Relaxed structures: Cu2ZnGeS2Se2

The amount of Ga in Cu2ZnGeS2Se2 was varied, by putting it in place of one Ge atom in cells of 64 and 40 atoms. In each cell the atoms and the lattice relaxed.

Cu2ZnGeS2Se2 (Fmm2), relaxed in r2SCAN+D3(BJ):
{"group": "Fmm2", "cell": {"a": 7.573, "b": 7.683, "c": 10.856}, "sites": [["Cu", "8b", 0.25, 0.25, 0.0022], ["Ge", "4a", 0, 0, 0.7361], ["S", "8d", 0.2407, 0, 0.6107], ["Se", "8c", 0, 0.2471, 0.867], ["Zn", "4a", 0, 0, 0.2308]]}

Cu2ZnGeS2Se2 (Fmm2), relaxed in HSE06:
{"group": "Fmm2", "cell": {"a": 7.645, "b": 7.769, "c": 11.02}, "sites": [["Cu", "8b", 0.25, 0.25, 0.0016], ["Ge", "4a", 0, 0, 0.736], ["S", "8d", 0.2379, 0, 0.6131], ["Se", "8c", 0, 0.2442, 0.8647], ["Zn", "4a", 0, 0, 0.2318]]}

Ga substituting for Ge in Cu2ZnGeS2Se2 (Fmm2), 12.5% Ga, relaxed in r2SCAN:
{"group": "Cmm2", "cell": {"a": 15.196, "b": 15.439, "c": 10.951}, "sites": [["Cu", "8f", 0.1244, 0.1251, 0.9988], ["Cu", "8f", 0.1249, 0.3749, 0.9987], ["Cu", "8f", 0.1252, 0.375, 0.4978], ["Cu", "8f", 0.1253, 0.1251, 0.4977], ["Ga", "2a", 0, 0, 0.2651], ["Ge", "2b", 0, 0.5, 0.2639], ["Ge", "4c", 0.25, 0.25, 0.2638], ["Ge", "4d", 0.2499, 0, 0.7642], ["Ge", "4e", 0, 0.2498, 0.7639], ["S", "4d", 0.1202, 0.5, 0.3885], ["S", "4d", 0.1221, 0, 0.3898], ["S", "4d", 0.1295, 0.5, 0.8893], ["S", "4d", 0.1298, 0, 0.8896], ["S", "8f", 0.1205, 0.2502, 0.8886], ["S", "8f", 0.1296, 0.2501, 0.3888], ["Se", "4e", 0, 0.1237, 0.1326], ["Se", "4e", 0, 0.1266, 0.6323], ["Se", "4e", 0, 0.3734, 0.6328], ["Se", "4e", 0, 0.3766, 0.1336], ["Se", "8f", 0.2498, 0.3765, 0.6336], ["Se", "8f", 0.25, 0.1264, 0.133], ["Zn", "2a", 0, 0, 0.7688], ["Zn", "2b", 0, 0.5, 0.7687], ["Zn", "4c", 0.25, 0.25, 0.7689], ["Zn", "4d", 0.2481, 0, 0.2711], ["Zn", "4e", 0, 0.2477, 0.2662]]}

Ga substituting for Ge in Cu2ZnGeS2Se2 (Fmm2), 12.5% Ga, relaxed in PBEsol:
{"group": "Cmm2", "cell": {"a": 15.119, "b": 15.354, "c": 10.86}, "sites": [["Cu", "8f", 0.1244, 0.1251, 0.9983], ["Cu", "8f", 0.1249, 0.3749, 0.9984], ["Cu", "8f", 0.1251, 0.3751, 0.4976], ["Cu", "8f", 0.1254, 0.1251, 0.4976], ["Ga", "2a", 0, 0, 0.265], ["Ge", "2b", 0, 0.5, 0.2637], ["Ge", "4c", 0.25, 0.25, 0.2638], ["Ge", "4d", 0.2499, 0, 0.7642], ["Ge", "4e", 0, 0.2497, 0.7638], ["S", "4d", 0.121, 0.5, 0.3902], ["S", "4d", 0.1225, 0, 0.3912], ["S", "4d", 0.1286, 0.5, 0.8912], ["S", "4d", 0.1289, 0, 0.8915], ["S", "8f", 0.1214, 0.2502, 0.8904], ["S", "8f", 0.1287, 0.2501, 0.3906], ["Se", "4e", 0, 0.1242, 0.1312], ["Se", "4e", 0, 0.1257, 0.6305], ["Se", "4e", 0, 0.3743, 0.6311], ["Se", "4e", 0, 0.3755, 0.132], ["Se", "8f", 0.2498, 0.3756, 0.6318], ["Se", "8f", 0.2499, 0.1255, 0.1312], ["Zn", "2a", 0, 0, 0.7694], ["Zn", "2b", 0, 0.5, 0.7693], ["Zn", "4c", 0.25, 0.25, 0.7693], ["Zn", "4d", 0.2483, 0, 0.2713], ["Zn", "4e", 0, 0.2478, 0.267]]}

Ga substituting for Ge in Cu2ZnGeS2Se2 (Fmm2), 12.5% Ga, relaxed in r2SCAN+D3(BJ):
{"group": "Cmm2", "cell": {"a": 15.103, "b": 15.355, "c": 10.889}, "sites": [["Cu", "8f", 0.1244, 0.1251, 0.9986], ["Cu", "8f", 0.1249, 0.3749, 0.9986], ["Cu", "8f", 0.1252, 0.3751, 0.4977], ["Cu", "8f", 0.1254, 0.1252, 0.4977], ["Ga", "2a", 0, 0, 0.265], ["Ge", "2b", 0, 0.5, 0.2637], ["Ge", "4c", 0.25, 0.25, 0.2637], ["Ge", "4d", 0.2499, 0, 0.7641], ["Ge", "4e", 0, 0.2498, 0.7637], ["S", "4d", 0.1203, 0.5, 0.3886], ["S", "4d", 0.1222, 0, 0.39], ["S", "4d", 0.1294, 0.5, 0.8895], ["S", "4d", 0.1297, 0, 0.8898], ["S", "8f", 0.1206, 0.2502, 0.8888], ["S", "8f", 0.1295, 0.2501, 0.3889], ["Se", "4e", 0, 0.1238, 0.1324], ["Se", "4e", 0, 0.1264, 0.6322], ["Se", "4e", 0, 0.3736, 0.6327], ["Se", "4e", 0, 0.3764, 0.1335], ["Se", "8f", 0.2498, 0.3763, 0.6335], ["Se", "8f", 0.25, 0.1262, 0.1328], ["Zn", "2a", 0, 0, 0.7691], ["Zn", "2b", 0, 0.5, 0.7689], ["Zn", "4c", 0.25, 0.25, 0.7691], ["Zn", "4d", 0.2482, 0, 0.2712], ["Zn", "4e", 0, 0.2477, 0.2665]]}

Ga substituting for Ge in Cu2ZnGeS2Se2 (Fmm2), 12.5% Ga, relaxed in HSE06:
{"group": "Cmm2", "cell": {"a": 15.243, "b": 15.542, "c": 11.044}, "sites": [["Cu", "8f", 0.1242, 0.1254, 0.9995], ["Cu", "8f", 0.125, 0.3749, 0.9992], ["Cu", "8f", 0.1251, 0.375, 0.498], ["Cu", "8f", 0.1257, 0.1247, 0.498], ["Ga", "2a", 0, 0, 0.2652], ["Ge", "2b", 0, 0.5, 0.2638], ["Ge", "4c", 0.25, 0.25, 0.2637], ["Ge", "4d", 0.2499, 0, 0.7641], ["Ge", "4e", 0, 0.2498, 0.7635], ["S", "4d", 0.1189, 0.5, 0.3864], ["S", "4d", 0.1216, 0, 0.3887], ["S", "4d", 0.1308, 0.5, 0.8871], ["S", "4d", 0.131, 0, 0.8874], ["S", "8f", 0.1192, 0.2503, 0.8863], ["S", "8f", 0.1309, 0.2501, 0.3865], ["Se", "4e", 0, 0.1231, 0.1338], ["Se", "4e", 0, 0.1279, 0.6344], ["Se", "4e", 0, 0.3723, 0.6348], ["Se", "4e", 0, 0.3778, 0.1355], ["Se", "8f", 0.2496, 0.3776, 0.6359], ["Se", "8f", 0.2499, 0.1275, 0.1351], ["Zn", "2a", 0, 0, 0.768], ["Zn", "2b", 0, 0.5, 0.768], ["Zn", "4c", 0.25, 0.25, 0.7683], ["Zn", "4d", 0.2479, 0, 0.271], ["Zn", "4e", 0, 0.2477, 0.2652]]}

Ga substituting for Ge in Cu2ZnGeS2Se2 (Fmm2), 20% Ga, relaxed in r2SCAN:
{"group": "C2", "cell": {"a": 17.041, "b": 10.941, "c": 12.034, "beta": 134.31}, "sites": [["Cu", "2a", 0, 0.1981, 0], ["Cu", "2a", 0, 0.6985, 0], ["Cu", "4c", 0.1, 0.6983, 0.8009], ["Cu", "4c", 0.1005, 0.1982, 0.7997], ["Cu", "4c", 0.1999, 0.6987, 0.5988], ["Cu", "4c", 0.2005, 0.1985, 0.6015], ["Ga", "2b", 0, 0.465, 0.5], ["Ge", "4c", 0.1007, 0.964, 0.3007], ["Ge", "4c", 0.2, 0.4637, 0.0994], ["S", "4c", 0.0486, 0.5902, 0.4021], ["S", "4c", 0.0523, 0.0894, 0.3967], ["S", "4c", 0.1485, 0.0895, 0.2041], ["S", "4c", 0.1513, 0.588, 0.1953], ["S", "4c", 0.2481, 0.5882, 0.0029], ["Se", "4c", 0.0478, 0.8341, 0.8975], ["Se", "4c", 0.0518, 0.3322, 0.9021], ["Se", "4c", 0.1485, 0.3322, 0.698], ["Se", "4c", 0.1519, 0.8323, 0.7026], ["Se", "4c", 0.2494, 0.8336, 0.4984], ["Zn", "2b", 0, 0.9688, 0.5], ["Zn", "4c", 0.0987, 0.4713, 0.3007], ["Zn", "4c", 0.2023, 0.966, 0.1036]]}

Ga substituting for Ge in Cu2ZnGeS2Se2 (Fmm2), 20% Ga, relaxed in PBEsol:
{"group": "C2", "cell": {"a": 16.954, "b": 10.846, "c": 11.977, "beta": 134.32}, "sites": [["Cu", "2a", 0, 0.1977, 0], ["Cu", "2a", 0, 0.6983, 0], ["Cu", "4c", 0.1001, 0.6981, 0.8011], ["Cu", "4c", 0.1005, 0.1976, 0.7997], ["Cu", "4c", 0.1999, 0.6984, 0.5989], ["Cu", "4c", 0.2006, 0.1978, 0.6015], ["Ga", "2b", 0, 0.465, 0.5], ["Ge", "4c", 0.1007, 0.9638, 0.3007], ["Ge", "4c", 0.2001, 0.4635, 0.0994], ["S", "4c", 0.0487, 0.5917, 0.4016], ["S", "4c", 0.0519, 0.0914, 0.3974], ["S", "4c", 0.1489, 0.0914, 0.2035], ["S", "4c", 0.1509, 0.5898, 0.1961], ["S", "4c", 0.2485, 0.5902, 0.0021], ["Se", "4c", 0.0491, 0.8324, 0.8992], ["Se", "4c", 0.0507, 0.3305, 0.9005], ["Se", "4c", 0.1492, 0.3308, 0.6988], ["Se", "4c", 0.1507, 0.8305, 0.701], ["Se", "4c", 0.2494, 0.3318, 0.5001], ["Zn", "2b", 0, 0.9693, 0.5], ["Zn", "4c", 0.0987, 0.4715, 0.3005], ["Zn", "4c", 0.2022, 0.9668, 0.1036]]}

Ga substituting for Ge in Cu2ZnGeS2Se2 (Fmm2), 20% Ga, relaxed in r2SCAN+D3(BJ):
{"group": "C2", "cell": {"a": 16.939, "b": 10.879, "c": 11.961, "beta": 134.28}, "sites": [["Cu", "2a", 0, 0.1979, 0], ["Cu", "2a", 0, 0.6985, 0], ["Cu", "4c", 0.1001, 0.6983, 0.8011], ["Cu", "4c", 0.1005, 0.1979, 0.7997], ["Cu", "4c", 0.1999, 0.6987, 0.5989], ["Cu", "4c", 0.2006, 0.1983, 0.6016], ["Ga", "2b", 0, 0.4649, 0.5], ["Ge", "4c", 0.1008, 0.9638, 0.3007], ["Ge", "4c", 0.2, 0.4635, 0.0994], ["S", "4c", 0.0486, 0.5904, 0.402], ["S", "4c", 0.0523, 0.0896, 0.3968], ["S", "4c", 0.1486, 0.0897, 0.2041], ["S", "4c", 0.1512, 0.5881, 0.1953], ["S", "4c", 0.2482, 0.5884, 0.0027], ["Se", "4c", 0.048, 0.834, 0.8979], ["Se", "4c", 0.0516, 0.3321, 0.9018], ["Se", "4c", 0.1487, 0.332, 0.6982], ["Se", "4c", 0.1516, 0.8323, 0.7022], ["Se", "4c", 0.2497, 0.8335, 0.4988], ["Zn", "2b", 0, 0.969, 0.5], ["Zn", "4c", 0.0986, 0.4714, 0.3005], ["Zn", "4c", 0.2022, 0.9663, 0.1036]]}
